Tetragonal ZnAu2Al from first principles

ZnAu2Al was modelled from MgAu2Al (P4/mmm) by replacing Mg by Zn.

How was it computed?
Our DFT code relaxed the cell in r2SCAN, with our DFT code's soft PAW datasets, plane waves to 500 eV, Gaussian smearing of 0.1 eV. A copy was also relaxed with the hybrid HSE06 (our DFT code), PBEsol (our DFT code) and the machine-learned potential MACE-MPA-0.

Computing times, on virtual CPUs of a shared AMD EPYC server
Method | k-points | One run
r2SCAN (our DFT code) | 9×9×12 | 32 s on 1 CPU
r2SCAN (VASP) | 9×9×12 | not given
PBEsol (our DFT code) | 9×9×12 | 23 s on 1 CPU
r2SCAN+SOC (our DFT code) | 9×9×12 | 58 s on 1 CPU
rMS-RPBEl (VASP) | 9×9×12 | not given
HSE06 (our DFT code) | 7×7×10 | 38 s on 2 CPUs
HISS+SOC (our DFT code) | 7×7×10 | 76 s on 8 CPUs
MACE-MPA-0 | n/a | under 1 s on 1 CPU
One run is the wall time to compute the 4-atom cell from scratch, at fixed geometry with those k-points, plus any analysis of its bands, orbitals and charges, which differs between methods.

A machine-learned potential finds that this structure, once disturbed, distorts and gains at least 27 meV per atom. HSE06 tends to make a metal's bands too wide and its moments too large, so a GGA is often nearer to measurement. The density of states is a broadened average over interpolated bands, and can be 20% or more from the value at the Fermi level itself.

What does the calculation predict?
Formation energy (eV/atom): r2SCAN gives −0.255, HSE06 gives −0.286, PBEsol gives −0.283, MACE-MPA-0 gives −0.259
Volume per atom (Å³): r2SCAN gives 15.82, HSE06 gives 15.96, PBEsol gives 15.61, MACE-MPA-0 gives 16.33
Bulk modulus (GPa): HSE06 gives 130, PBEsol gives 140
Density of states at E_F (states/eV per atom): r2SCAN gives 0.21, HSE06 gives 0.19, PBEsol gives 0.23
Shear modulus (GPa): HSE06 gives 23, PBEsol gives 16
Debye temperature from elasticity (K): HSE06 gives 182, PBEsol gives 153
Highest phonon at Γ (cm⁻¹): HSE06 gives 215, PBEsol gives 220, MACE-MPA-0 gives 191

It has no band gap in r2SCAN. It has none in HSE06 or HISS+SOC either.

What is known of its stability?
At 0 K, PBEsol finds no imaginary vibration at the zone centre, though MACE-MPA-0 finds almost no stiffness against one strain.

Where are the atoms?
Tetragonal, P4/mmm (No. 123), with a = 4.428 Å, c = 3.228 Å
Zn 1a (0, 0, 0)
Al 1c (1/2, 1/2, 0)
Au 2e (0, 1/2, 1/2)